Relaxed structures: WMoSe2Te2

In WMoSe2Te2, every Mo atom was replaced by Ti, Zr, Nb or Re. Each began in the structure of WMoSe2Te2, and the atoms and the lattice relaxed within its symmetry.

WMoSe2Te2 (P3m1), relaxed in rev-vdW-DF2 (VASP):
{"group": "P3m1", "cell": {"a": 3.418, "c": 13.529}, "sites": [["Mo", "1a", 0, 0, 0.7434], ["Se", "1a", 0, 0, 0.1235], ["Se", "1c", "2/3", "1/3", 0.6236], ["Te", "1a", 0, 0, 0.3833], ["Te", "1c", "2/3", "1/3", 0.8821], ["W", "1c", "2/3", "1/3", 0.2441]]}

WTiSe2Te2 (P3m1), relaxed in rev-vdW-DF2 (VASP):
{"group": "P3m1", "cell": {"a": 3.492, "c": 13.433}, "sites": [["Se", "1a", 0, 0, 0.1259], ["Se", "1c", "2/3", "1/3", 0.6247], ["Te", "1a", 0, 0, 0.3831], ["Te", "1c", "2/3", "1/3", 0.8827], ["Ti", "1a", 0, 0, 0.7387], ["W", "1c", "2/3", "1/3", 0.2449]]}

WZrSe2Te2 (P3m1), held on the lattice of WMoSe2Te2, relaxed in rev-vdW-DF2 (VASP):
{"group": "P3m1", "cell": {"a": 3.418, "c": 13.53}, "sites": [["Se", "1a", 0, 0, 0.1263], ["Se", "1c", "2/3", "1/3", 0.6081], ["Te", "1a", 0, 0, 0.3851], ["Te", "1c", "2/3", "1/3", 0.8978], ["W", "1c", "2/3", "1/3", 0.2465], ["Zr", "1a", 0, 0, 0.7362]]}
